Relaxed structures: Ta4WMo

In Ta4WMo, every Mo atom was replaced by V, Cr or Re. Each began in the structure of Ta4WMo, and the atoms and the lattice relaxed within its symmetry.

Ta4WMo (P4/mmm), relaxed in vdW-DF3-opt1 (Quantum ESPRESSO):
{"group": "P4/mmm", "cell": {"a": 3.222, "c": 9.8}, "sites": [["Mo", "1d", 0.5, 0.5, 0.5], ["Ta", "2g", 0, 0, 0.3401], ["Ta", "2h", 0.5, 0.5, 0.1613], ["W", "1a", 0, 0, 0]]}

Ta4WMo (P4/mmm), relaxed in LDA (GPAW):
{"group": "P4/mmm", "cell": {"a": 3.19, "c": 9.685}, "sites": [["Mo", "1d", 0.5, 0.5, 0.5], ["Ta", "2g", 0, 0, 0.3398], ["Ta", "2h", 0.5, 0.5, 0.1616], ["W", "1a", 0, 0, 0]]}

Ta4WMo (P4/mmm), relaxed in r2SCAN+rVV10 (our DFT code):
{"group": "P4/mmm", "cell": {"a": 3.227, "c": 9.811}, "sites": [["Mo", "1d", 0.5, 0.5, 0.5], ["Ta", "2g", 0, 0, 0.341], ["Ta", "2h", 0.5, 0.5, 0.1605], ["W", "1a", 0, 0, 0]]}

Ta4WMo (P4/mmm), relaxed in HSE06 (our DFT code):
{"group": "P4/mmm", "cell": {"a": 3.235, "c": 9.845}, "sites": [["Mo", "1d", 0.5, 0.5, 0.5], ["Ta", "2g", 0, 0, 0.3428], ["Ta", "2h", 0.5, 0.5, 0.1591], ["W", "1a", 0, 0, 0]]}

Ta4WMo (P4/mmm), relaxed in HSEsol (our DFT code):
{"group": "P4/mmm", "cell": {"a": 3.214, "c": 9.775}, "sites": [["Mo", "1d", 0.5, 0.5, 0.5], ["Ta", "2g", 0, 0, 0.3427], ["Ta", "2h", 0.5, 0.5, 0.1593], ["W", "1a", 0, 0, 0]]}

Ta4WV (P4/mmm), relaxed in r2SCAN+rVV10 (our DFT code):
{"group": "P4/mmm", "cell": {"a": 3.214, "c": 9.727}, "sites": [["Ta", "2g", 0, 0, 0.3439], ["Ta", "2h", 0.5, 0.5, 0.1633], ["V", "1d", 0.5, 0.5, 0.5], ["W", "1a", 0, 0, 0]]}

Ta4WV (P4/mmm), relaxed in HSE06 (our DFT code):
{"group": "P4/mmm", "cell": {"a": 3.225, "c": 9.754}, "sites": [["Ta", "2g", 0, 0, 0.3464], ["Ta", "2h", 0.5, 0.5, 0.1619], ["V", "1d", 0.5, 0.5, 0.5], ["W", "1a", 0, 0, 0]]}

Ta4WV (P4/mmm), relaxed in HSEsol (our DFT code):
{"group": "P4/mmm", "cell": {"a": 3.203, "c": 9.676}, "sites": [["Ta", "2g", 0, 0, 0.3464], ["Ta", "2h", 0.5, 0.5, 0.1621], ["V", "1d", 0.5, 0.5, 0.5], ["W", "1a", 0, 0, 0]]}

Ta4WV (P4/mmm), relaxed in LDA (SIESTA):
{"group": "P4/mmm", "cell": {"a": 3.176, "c": 9.583}, "sites": [["Ta", "2g", 0, 0, 0.3434], ["Ta", "2h", 0.5, 0.5, 0.1645], ["V", "1d", 0.5, 0.5, 0.5], ["W", "1a", 0, 0, 0]]}

Ta4WCr (P4/mmm), relaxed in HSE06 (our DFT code):
{"group": "P4/mmm", "cell": {"a": 3.185, "c": 9.8}, "sites": [["Cr", "1d", 0.5, 0.5, 0.5], ["Ta", "2g", 0, 0, 0.35], ["Ta", "2h", 0.5, 0.5, 0.162], ["W", "1a", 0, 0, 0]]}

Ta4WCr (P4/mmm), relaxed in HSEsol (our DFT code):
{"group": "P4/mmm", "cell": {"a": 3.163, "c": 9.729}, "sites": [["Cr", "1d", 0.5, 0.5, 0.5], ["Ta", "2g", 0, 0, 0.35], ["Ta", "2h", 0.5, 0.5, 0.1622], ["W", "1a", 0, 0, 0]]}

Ta4WCr (P4/mmm), relaxed in LDA (SIESTA):
{"group": "P4/mmm", "cell": {"a": 3.143, "c": 9.606}, "sites": [["Cr", "1d", 0.5, 0.5, 0.5], ["Ta", "2g", 0, 0, 0.347], ["Ta", "2h", 0.5, 0.5, 0.1654], ["W", "1a", 0, 0, 0]]}

Ta4WRe (P4/mmm), relaxed in PBEsol (our DFT code):
{"group": "P4/mmm", "cell": {"a": 3.199, "c": 9.776}, "sites": [["Re", "1d", 0.5, 0.5, 0.5], ["Ta", "2g", 0, 0, 0.3405], ["Ta", "2h", 0.5, 0.5, 0.1622], ["W", "1a", 0, 0, 0]]}

Ta4WRe (P4/mmm), relaxed in vdW-DF3-opt1 (Quantum ESPRESSO):
{"group": "P4/mmm", "cell": {"a": 3.207, "c": 9.8}, "sites": [["Re", "1d", 0.5, 0.5, 0.5], ["Ta", "2g", 0, 0, 0.3404], ["Ta", "2h", 0.5, 0.5, 0.1623], ["W", "1a", 0, 0, 0]]}

Ta4WRe (P4/mmm), relaxed in LDA (GPAW):
{"group": "P4/mmm", "cell": {"a": 3.175, "c": 9.69}, "sites": [["Re", "1d", 0.5, 0.5, 0.5], ["Ta", "2g", 0, 0, 0.3401], ["Ta", "2h", 0.5, 0.5, 0.1624], ["W", "1a", 0, 0, 0]]}

Ta4WRe (P4/mmm), relaxed in r2SCAN+rVV10 (our DFT code):
{"group": "P4/mmm", "cell": {"a": 3.208, "c": 9.814}, "sites": [["Re", "1d", 0.5, 0.5, 0.5], ["Ta", "2g", 0, 0, 0.341], ["Ta", "2h", 0.5, 0.5, 0.1619], ["W", "1a", 0, 0, 0]]}

Ta4WRe (P4/mmm), relaxed in HSE06 (our DFT code):
{"group": "P4/mmm", "cell": {"a": 3.208, "c": 9.884}, "sites": [["Re", "1d", 0.5, 0.5, 0.5], ["Ta", "2g", 0, 0, 0.342], ["Ta", "2h", 0.5, 0.5, 0.1612], ["W", "1a", 0, 0, 0]]}

Ta4WRe (P4/mmm), relaxed in HSEsol (our DFT code):
{"group": "P4/mmm", "cell": {"a": 3.187, "c": 9.81}, "sites": [["Re", "1d", 0.5, 0.5, 0.5], ["Ta", "2g", 0, 0, 0.3416], ["Ta", "2h", 0.5, 0.5, 0.1615], ["W", "1a", 0, 0, 0]]}
